Orthorhombic ZrTiPdSi3 from first principles

This crystal was derived from ZrTiNiSi3 (Amm2; itself made from TiSi2 by substitution) by replacing Ni by Pd.

Structure relaxed by PBEsol in the program VASP. Relaxed separately: the machine-learned potential PET-OMat-S.

Computing times, on virtual CPUs of a shared server
Method | k-points | One run
PBEsol (VASP) | 11×11×11 | not given
r2SCAN (Quantum ESPRESSO) | 11×11×11 | 11 min on 16 CPUs
PET-OMat-S | n/a | under 1 s on 1 CPU
One run is the wall time to compute the 6-atom cell from scratch, at fixed geometry with those k-points, plus any analysis of its bands, orbitals and charges, which differs between methods.

The density of states is a broadened average over interpolated bands, and can be 20% or more from the value at the Fermi level itself.

Formation energy (eV/atom): PBEsol gives −0.609, PET-OMat-S gives −0.545
Volume per atom (Å³): PBEsol gives 15.65, PET-OMat-S gives 16.04
Bulk modulus (GPa): PET-OMat-S gives 125
Density of states at E_F (states/eV per atom): PBEsol gives 0.70

It has no band gap in PBEsol.

At 0 K, PET-OMat-S finds no imaginary vibration in a supercell of 24 atoms.

data_ZrTiPdSi3
_symmetry_space_group_name_H-M 'Amm2'
_symmetry_Int_Tables_number 38
_cell_length_a 3.75
_cell_length_b 3.727
_cell_length_c 13.438
_cell_angle_alpha 90
_cell_angle_beta 90
_cell_angle_gamma 90
loop_
_atom_site_label
_atom_site_fract_x
_atom_site_fract_y
_atom_site_fract_z
Si1 0 0 0.545
Si2 0.5 0 0.7645
Si3 0 0 0.2603
Ti1 0 0 0.9038
Pd1 0.5 0 0.4255
Zr1 0.5 0 0.1009